Relaxed structures: Ta2NbN3

A uniaxial stress strained Ta2NbN3 along [0001]. Positive strain is tensile. The atoms and the rest of the lattice relaxed, so that the only stress is the imposed one.

Ta2NbN3 (P-62m), +1% uniaxial strain along [0001], relaxed in PBEsol (VASP):
{"group": "P-62m", "cell": {"a": 5.176, "c": 5.851}, "sites": [["N", "6i", 0, 0.3924, 0.2517], ["Nb", "2c", "1/3", "2/3", 0], ["Ta", "2d", "1/3", "2/3", 0.5], ["Ta", "2e", 0, 0, 0.2526]]}

Ta2NbN3 (P-62m), +2% uniaxial strain along [0001], relaxed in PBEsol (VASP):
{"group": "P-62m", "cell": {"a": 5.165, "c": 5.909}, "sites": [["N", "6i", 0, 0.3928, 0.2518], ["Nb", "2c", "1/3", "2/3", 0], ["Ta", "2d", "1/3", "2/3", 0.5], ["Ta", "2e", 0, 0, 0.2529]]}

Ta2NbN3 (P-62m), +3% uniaxial strain along [0001], relaxed in PBEsol (VASP):
{"group": "P-62m", "cell": {"a": 5.155, "c": 5.967}, "sites": [["N", "6i", 0, 0.3931, 0.248], ["Nb", "2d", "1/3", "2/3", 0.5], ["Ta", "2c", "1/3", "2/3", 0], ["Ta", "2e", 0, 0, 0.2468]]}

Ta2NbN3 (P-62m), +3% uniaxial strain along [0001], relaxed in r2SCAN (VASP):
{"group": "P-62m", "cell": {"a": 5.196, "c": 6.031}, "sites": [["N", "6i", 0, 0.3897, 0.2559], ["Nb", "2c", "1/3", "2/3", 0], ["Ta", "2d", "1/3", "2/3", 0.5], ["Ta", "2e", 0, 0, 0.2568]]}

Ta2NbN3 (P-62m), +3% uniaxial strain along [0001], other dimensions held, relaxed in PBEsol (VASP):
{"group": "P-62m", "cell": {"a": 5.187, "c": 5.967}, "sites": [["N", "6i", 0, 0.3921, 0.2522], ["Nb", "2c", "1/3", "2/3", 0], ["Ta", "2d", "1/3", "2/3", 0.5], ["Ta", "2e", 0, 0, 0.2534]]}
